Computed properties of Mo3PbO8 (Immm)

Mo3PbO8 was modelled from PbO2 (P42/mnm) by replacing 75% of the Pb by Mo in an ordered pattern.

r2SCAN: meta-GGA DFT (VASP), gave the structure
HSE06: hybrid DFT (VASP), at the r2SCAN geometry
PBEsol: plane-wave DFT (VASP), relaxed for itself

Computing times, on virtual CPUs of a shared Intel Xeon server
Method | k-points | One run
r2SCAN (VASP) | 6×6×6 | not given
PBEsol (VASP) | 6×6×6 | not given
SCAN+rVV10 (VASP) | 6×6×6 | not given
HSE06 (VASP) | 6×6×6 | not given
PBEsol+DMFT (w2dynamics) | 6×6×6 | 24 min on 8 CPUs
One run is the wall time to compute the 12-atom cell from scratch, at fixed geometry with those k-points, plus any analysis of its bands, orbitals and charges, which differs between methods. HSE06 (VASP) takes its exact exchange from every second k-point along each axis. DMFT's k-points and times are for primitive cells, which can have fewer atoms, and one run covers its bands and all the iterations of its loop.

A machine-learned potential finds that this structure, once disturbed, distorts and gains at least 8 meV per atom. r2SCAN tends to overstate a metal's moments. HSE06 tends to make a metal's bands too wide and its moments too large, so a GGA is often nearer to measurement. The density of states is a broadened average over interpolated bands, and can be 20% or more from the value at the Fermi level itself. Bulk Mo3PbO8 was computed with parallel spins. At its relaxed geometry under PBEsol, one antiparallel start ends about 30 meV per magnetic atom higher, and no other order was tried. That test may not hold for r2SCAN, which finds much larger moments.

The crystal is orthorhombic (Immm). Its primitive cell in fractional coordinates:
a, b, c = 5.809, 5.809, 5.809 Å; α, β, γ = 70.14°, 111.64°, 73.05°
O 0.0406 0.2852 0.7554
O 0.4594 0.2852 0.1742
O 0.0406 0.7148 0.3258
O 0.4594 0.7148 0.7446
O 0.9417 0.8083 0.75
O 0.4216 0.8284 0.25
O 0.5583 0.1917 0.75
O 0.0784 0.1716 0.25
Mo 0.0053 0 0.0053
Mo 0.4947 0 0.4947
Mo 0.25 0.5 0.75
Pb 0.75 0.5 0.25

Property | Method and value
Formation energy (eV/atom) | r2SCAN gives −1.844
Spin moment per atom (μB) | r2SCAN gives 0.33, HSE06 gives 0.33, PBEsol gives 0.17
Volume per atom (Å³) | r2SCAN gives 12.55
Density of states within 0.4 eV of E_F (states/eV per atom) | r2SCAN gives 0.27, HSE06 gives 0.12, PBEsol gives 0.51

It has no band gap in r2SCAN, and the states at the Fermi level are mainly Mo d and O p. It has none in HSE06 either. Dynamical mean-field theory (PBEsol+DMFT in w2dynamics; U = 3.7 eV and J = 0.53 eV on Mo d; a static U of 8 eV on O p) describes the paramagnet at 600 K. Such results depend on U and J, and some true Mott insulators stay metals. The paramagnet is a metal whose quasiparticles are damped, so its mass enhancement is rough. It has a mass enhancement of 2.2 and unscreened d moments of up to 0.8 μB.

At 0 K, the machine-learned potential SevenNet-l3i5 finds no imaginary vibration at the zone centre.